Relaxed structures: SrMg6Zn4

One point defect at a time was put into SrMg6Zn4: Zn vacancy (9-fold site); Mg interstitial. The perfect cell has 33 atoms. Its lattice was held, and the atoms relaxed.

A neutral Zn vacancy (9-fold site) in SrMg6Zn4 (P-6m2), 33-atom cell, relaxed in r2SCAN:
{"group": "R32", "cell": {"a": 13.396, "c": 13.479}, "sites": [["Mg", "9d", 0, 0.8195, 0], ["Mg", "9e", 0, 0.1321, 0.5], ["Mg", "18f", 0.0015, 0.7988, 0.6636], ["Mg", "18f", 0.0023, 0.1325, 0.8259], ["Sr", "9d", 0, 0.3316, 0], ["Zn", "6c", 0, 0, 0.3356], ["Zn", "9e", 0, 0.5507, 0.5], ["Zn", "18f", 0.0052, 0.5502, 0.8321]]}

A neutral Zn vacancy (9-fold site) in SrMg6Zn4 (P-6m2), 33-atom cell, relaxed in PBEsol:
{"group": "R32", "cell": {"a": 13.336, "c": 13.411}, "sites": [["Mg", "9d", 0, 0.8205, 0], ["Mg", "9e", 0, 0.1334, 0.5], ["Mg", "18f", 0.0017, 0.799, 0.6637], ["Mg", "18f", 0.0022, 0.1336, 0.8258], ["Sr", "9d", 0, 0.3311, 0], ["Zn", "6c", 0, 0, 0.3357], ["Zn", "9e", 0, 0.5508, 0.5], ["Zn", "18f", 0.005, 0.5504, 0.8321]]}

A neutral Mg interstitial in SrMg6Zn4 (P-6m2), 33-atom cell, relaxed in r2SCAN:
34
Lattice="3.867 6.6978 4.4931 -7.734 0 4.4931 3.867 -6.6978 4.4931" pbc="T T T"
Mg 0 -2.057 2.247
Mg 1.623 -3.569 4.345
Zn -3.867 -2.111 4.493
Sr -0.11 0.182 4.542
Mg -3.867 0.541 4.493
Mg 2.244 3.129 4.641
Mg 3.89 0.446 4.653
Zn -0.072 -2.905 6.639
Zn -1.265 -5.276 6.669
Zn 1.377 -5.091 6.671
Mg 3.867 -3.975 6.74
Mg -3.652 -3.866 6.678
Mg 2.293 -1.507 6.666
Mg -2.251 -1.299 6.729
Zn 3.867 2.186 6.74
Mg -1.616 5.399 6.75
Mg 1.242 5.607 6.672
Mg 5.441 -1.507 6.813
Mg -5.109 -1.091 6.807
Zn 1.797 1.11 6.758
Zn -2.602 1.422 6.81
Zn -5.244 1.607 6.808
Mg -0.215 2.832 6.801
Zn -3.795 3.793 6.84
Mg 3.844 0.446 8.826
Sr -3.757 -6.516 8.938
Mg 2.268 3.138 8.852
Mg -1.509 -3.537 8.98
Mg 1.509 -3.537 8.993
Zn -3.789 -2.225 8.987
Zn 3.789 -2.225 8.985
Sr 0 -0.065 8.986
Mg -2.268 3.138 9.121
Zn -1.797 1.11 11.215

A neutral Mg interstitial in SrMg6Zn4 (P-6m2), 33-atom cell, relaxed in PBEsol:
34
Lattice="3.8497 6.6679 4.4702 -7.6994 0 4.4702 3.8497 -6.6679 4.4702" pbc="T T T"
Mg 0 -2.012 2.235
Mg 1.619 -3.555 4.318
Zn -3.85 -2.102 4.47
Sr -0.111 0.187 4.525
Mg -3.85 0.537 4.47
Mg 3.873 0.442 4.638
Mg 2.231 3.113 4.622
Zn -1.261 -5.251 6.632
Zn 1.37 -5.074 6.633
Mg -3.631 -3.856 6.641
Zn -0.068 -2.897 6.601
Mg 2.275 -1.501 6.63
Mg 1.235 5.581 6.636
Mg 3.85 -3.978 6.705
Mg -2.222 -1.284 6.696
Zn 1.785 1.099 6.725
Zn 3.85 2.197 6.705
Mg -1.628 5.384 6.715
Mg 5.424 -1.501 6.781
Mg -5.085 -1.087 6.775
Zn -2.589 1.417 6.779
Zn -5.219 1.594 6.777
Mg -0.218 2.811 6.769
Zn -3.782 3.771 6.809
Mg 3.826 0.442 8.772
Mg 2.256 3.124 8.802
Sr -3.738 -6.481 8.886
Mg -1.501 -3.522 8.934
Mg 1.501 -3.522 8.947
Zn -3.769 -2.218 8.943
Zn 3.769 -2.218 8.938
Sr 0 -0.066 8.94
Mg -2.256 3.124 9.079
Zn -1.785 1.099 11.156
